Relaxed structures: ZnAl2O4

One point defect at a time was put into ZnAl2O4: Zn-on-Al antisite; Zn vacancy. The perfect cell has 28 atoms. Its lattice was held, and the atoms relaxed.

A neutral Zn-on-Al antisite in ZnAl2O4 (Fd-3m), 28-atom cell, spin-polarized, relaxed in PBEsol (VASP):
{"group": "P2/m", "cell": {"a": 5.726, "b": 5.726, "c": 8.098, "beta": 90.0}, "sites": [["Al", "1b", 0, 0.5, 0], ["Al", "1c", 0, 0, 0.5], ["Al", "1e", 0.5, 0.5, 0], ["Al", "4o", 0.2456, 0.2502, 0.248], ["O", "2m", 0.0233, 0, 0.2626], ["O", "2m", 0.4622, 0, 0.2503], ["O", "2n", 0.025, 0.5, 0.2329], ["O", "2n", 0.47, 0.5, 0.2359], ["O", "4o", 0.2347, 0.2315, 0.482], ["O", "4o", 0.2495, 0.2794, 0.0127], ["Zn", "1g", 0.5, 0, 0.5], ["Zn", "2m", 0.2518, 0, 0.8763], ["Zn", "2n", 0.2517, 0.5, 0.627]]}
